Relaxed structures: CoNi3CuAl5

One point defect at a time was put into CoNi3CuAl5: Ni vacancy (site 2 of 3); Ni-on-Cu antisite. The perfect cell has 40 atoms. Its lattice was held, and the atoms relaxed.

A neutral Ni vacancy (site 2 of 3) in CoNi3CuAl5 (P4mm), 40-atom cell, spin-polarized, relaxed in r2SCAN:
{"group": "I4mm", "cell": {"a": 5.773, "c": 28.582}, "sites": [["Al", "8c", 0.243, 0.243, 0.2544], ["Al", "8c", 0.2446, 0.2446, 0.3505], ["Al", "8c", 0.2477, 0.2477, 0.6457], ["Al", "8c", 0.2485, 0.2485, 0.9498], ["Al", "8c", 0.2495, 0.2495, 0.0496], ["Co", "2a", 0, 0, 0.0994], ["Co", "2a", 0, 0, 0.5975], ["Co", "4b", 0, 0.5, 0.0983], ["Cu", "2a", 0, 0, 0.198], ["Cu", "2a", 0, 0, 0.7014], ["Cu", "4b", 0, 0.5, 0.2005], ["Ni", "2a", 0, 0, 0.4031], ["Ni", "2a", 0, 0, 0.4989], ["Ni", "2a", 0, 0, 0.8017], ["Ni", "2a", 0, 0, 0.8999], ["Ni", "2a", 0, 0, 0.9997], ["Ni", "4b", 0, 0.5, 0.3017], ["Ni", "4b", 0, 0.5, 0.4], ["Ni", "4b", 0, 0.5, 0.4988]]}

A neutral Ni vacancy (site 2 of 3) in CoNi3CuAl5 (P4mm), 40-atom cell, spin-polarized, relaxed in PBEsol:
{"group": "I4mm", "cell": {"a": 5.723, "c": 28.954}, "sites": [["Al", "8c", 0.2424, 0.2424, 0.2545], ["Al", "8c", 0.2444, 0.2444, 0.3504], ["Al", "8c", 0.2471, 0.2471, 0.6459], ["Al", "8c", 0.2477, 0.2477, 0.9497], ["Al", "8c", 0.2493, 0.2493, 0.0494], ["Co", "2a", 0, 0, 0.0999], ["Co", "2a", 0, 0, 0.5971], ["Co", "4b", 0, 0.5, 0.0983], ["Cu", "2a", 0, 0, 0.1981], ["Cu", "2a", 0, 0, 0.7021], ["Cu", "4b", 0, 0.5, 0.2008], ["Ni", "2a", 0, 0, 0.0003], ["Ni", "2a", 0, 0, 0.4029], ["Ni", "2a", 0, 0, 0.499], ["Ni", "2a", 0, 0, 0.8013], ["Ni", "2a", 0, 0, 0.8988], ["Ni", "4b", 0, 0.5, 0.3016], ["Ni", "4b", 0, 0.5, 0.3993], ["Ni", "4b", 0, 0.5, 0.4993]]}

A neutral Ni-on-Cu antisite in CoNi3CuAl5 (P4mm), 40-atom cell, spin-polarized, relaxed in r2SCAN (doubtful: the result may have an error that comes from the set-up or the analysis):
{"group": "I4mm", "cell": {"a": 5.773, "c": 28.582}, "sites": [["Al", "8c", 0.2468, 0.2468, 0.1461], ["Al", "8c", 0.2469, 0.2469, 0.2521], ["Al", "8c", 0.2493, 0.2493, 0.55], ["Al", "8c", 0.2494, 0.2494, 0.8514], ["Al", "8c", 0.25, 0.25, 0.4505], ["Co", "2a", 0, 0, 0.098], ["Co", "2a", 0, 0, 0.5994], ["Co", "4b", 0, 0.5, 0.0984], ["Cu", "2a", 0, 0, 0.6991], ["Cu", "4b", 0, 0.5, 0.1989], ["Ni", "2a", 0, 0, 0.1994], ["Ni", "2a", 0, 0, 0.3017], ["Ni", "2a", 0, 0, 0.4012], ["Ni", "2a", 0, 0, 0.4997], ["Ni", "2a", 0, 0, 0.8003], ["Ni", "2a", 0, 0, 0.9014], ["Ni", "2a", 0, 0, 0.9998], ["Ni", "4b", 0, 0.5, 0.3017], ["Ni", "4b", 0, 0.5, 0.4014], ["Ni", "4b", 0, 0.5, 0.4995]]}

A neutral Ni-on-Cu antisite in CoNi3CuAl5 (P4mm), 40-atom cell, spin-polarized, relaxed in PBEsol (doubtful: the result may have an error that comes from the set-up or the analysis):
{"group": "I4mm", "cell": {"a": 5.723, "c": 28.954}, "sites": [["Al", "8c", 0.2469, 0.2469, 0.2521], ["Al", "8c", 0.247, 0.247, 0.1462], ["Al", "8c", 0.2493, 0.2493, 0.5498], ["Al", "8c", 0.2494, 0.2494, 0.8515], ["Al", "8c", 0.2499, 0.2499, 0.9505], ["Co", "2a", 0, 0, 0.0981], ["Co", "2a", 0, 0, 0.5994], ["Co", "4b", 0, 0.5, 0.0984], ["Cu", "2a", 0, 0, 0.6992], ["Cu", "4b", 0, 0.5, 0.199], ["Ni", "2a", 0, 0, 0.0004], ["Ni", "2a", 0, 0, 0.1991], ["Ni", "2a", 0, 0, 0.3017], ["Ni", "2a", 0, 0, 0.4009], ["Ni", "2a", 0, 0, 0.5001], ["Ni", "2a", 0, 0, 0.8002], ["Ni", "2a", 0, 0, 0.9009], ["Ni", "4b", 0, 0.5, 0.3016], ["Ni", "4b", 0, 0.5, 0.401], ["Ni", "4b", 0, 0.5, 0.5]]}
